Relaxed structures: Ca2HgSn

In Ca2HgSn, one Hg atom in 8 was replaced by Ag or Cd. All runs used one cell of 32 atoms, in which the atoms and the lattice relaxed.

Ca2HgSn (Fm-3m), relaxed in SG4 (VASP):
{"group": "Fm-3m", "cell": {"a": 7.569}, "sites": [["Ca", "8c", 0.25, 0.25, 0.25], ["Hg", "4a", 0, 0, 0], ["Sn", "4b", 0, 0, 0.5]]}

Ca2HgSn (Fm-3m), relaxed in HSE06 (our DFT code):
{"group": "Fm-3m", "cell": {"a": 7.687}, "sites": [["Ca", "8c", 0.25, 0.25, 0.25], ["Hg", "4a", 0, 0, 0], ["Sn", "4b", 0, 0, 0.5]]}

Ag substituting for Hg in Ca2HgSn (Fm-3m), 1 in 8, relaxed in r2SCAN (our DFT code):
{"group": "Fm-3m", "cell": {"a": 15.235}, "sites": [["Ag", "4a", 0, 0, 0], ["Ca", "32f", 0.1238, 0.1238, 0.1238], ["Ca", "32f", 0.125, 0.125, 0.375], ["Hg", "4b", 0, 0, 0.5], ["Hg", "24d", 0, 0.25, 0.25], ["Sn", "8c", 0.25, 0.25, 0.25], ["Sn", "24e", 0, 0, 0.2504]]}

Ag substituting for Hg in Ca2HgSn (Fm-3m), 1 in 8, relaxed in PBEsol (our DFT code):
{"group": "Fm-3m", "cell": {"a": 15.023}, "sites": [["Ag", "4a", 0, 0, 0], ["Ca", "32f", 0.1241, 0.1241, 0.1241], ["Ca", "32f", 0.1251, 0.1251, 0.3749], ["Hg", "4b", 0, 0, 0.5], ["Hg", "24d", 0, 0.25, 0.25], ["Sn", "8c", 0.25, 0.25, 0.25], ["Sn", "24e", 0, 0, 0.2499]]}

Ag substituting for Hg in Ca2HgSn (Fm-3m), 1 in 8, relaxed in SG4 (VASP):
{"group": "Fm-3m", "cell": {"a": 15.055}, "sites": [["Ag", "4a", 0, 0, 0], ["Ca", "32f", 0.1242, 0.1242, 0.1242], ["Ca", "32f", 0.1251, 0.1251, 0.3749], ["Hg", "4b", 0, 0, 0.5], ["Hg", "24d", 0, 0.25, 0.25], ["Sn", "8c", 0.25, 0.25, 0.25], ["Sn", "24e", 0, 0, 0.2498]]}

Ag substituting for Hg in Ca2HgSn (Fm-3m), 1 in 8, relaxed in HSE06 (our DFT code):
{"group": "Fm-3m", "cell": {"a": 15.322}, "sites": [["Ag", "4a", 0, 0, 0], ["Ca", "32f", 0.1239, 0.1239, 0.1239], ["Ca", "32f", 0.1248, 0.1248, 0.3752], ["Hg", "4b", 0, 0, 0.5], ["Hg", "24d", 0, 0.25, 0.25], ["Sn", "8c", 0.25, 0.25, 0.25], ["Sn", "24e", 0, 0, 0.2499]]}

Cd substituting for Hg in Ca2HgSn (Fm-3m), 1 in 8, relaxed in r2SCAN (our DFT code):
{"group": "Fm-3m", "cell": {"a": 15.296}, "sites": [["Ca", "32f", 0.125, 0.125, 0.375], ["Ca", "32f", 0.1259, 0.1259, 0.1259], ["Cd", "4a", 0, 0, 0], ["Hg", "4b", 0, 0, 0.5], ["Hg", "24d", 0, 0.25, 0.25], ["Sn", "8c", 0.25, 0.25, 0.25], ["Sn", "24e", 0, 0, 0.249]]}

Cd substituting for Hg in Ca2HgSn (Fm-3m), 1 in 8, relaxed in PBEsol (our DFT code):
{"group": "Fm-3m", "cell": {"a": 15.083}, "sites": [["Ca", "32f", 0.1251, 0.1251, 0.3749], ["Ca", "32f", 0.126, 0.126, 0.126], ["Cd", "4a", 0, 0, 0], ["Hg", "4b", 0, 0, 0.5], ["Hg", "24d", 0, 0.25, 0.25], ["Sn", "8c", 0.25, 0.25, 0.25], ["Sn", "24e", 0, 0, 0.249]]}

Cd substituting for Hg in Ca2HgSn (Fm-3m), 1 in 8, relaxed in SG4 (VASP):
{"group": "Fm-3m", "cell": {"a": 15.121}, "sites": [["Ca", "32f", 0.1251, 0.1251, 0.3749], ["Ca", "32f", 0.1261, 0.1261, 0.1261], ["Cd", "4a", 0, 0, 0], ["Hg", "4b", 0, 0, 0.5], ["Hg", "24d", 0, 0.25, 0.25], ["Sn", "8c", 0.25, 0.25, 0.25], ["Sn", "24e", 0, 0, 0.2489]]}

Cd substituting for Hg in Ca2HgSn (Fm-3m), 1 in 8, relaxed in HSE06 (our DFT code):
{"group": "Fm-3m", "cell": {"a": 15.376}, "sites": [["Ca", "32f", 0.1249, 0.1249, 0.3751], ["Ca", "32f", 0.1258, 0.1258, 0.1258], ["Cd", "4a", 0, 0, 0], ["Hg", "4b", 0, 0, 0.5], ["Hg", "24d", 0, 0.25, 0.25], ["Sn", "8c", 0.25, 0.25, 0.25], ["Sn", "24e", 0, 0, 0.249]]}
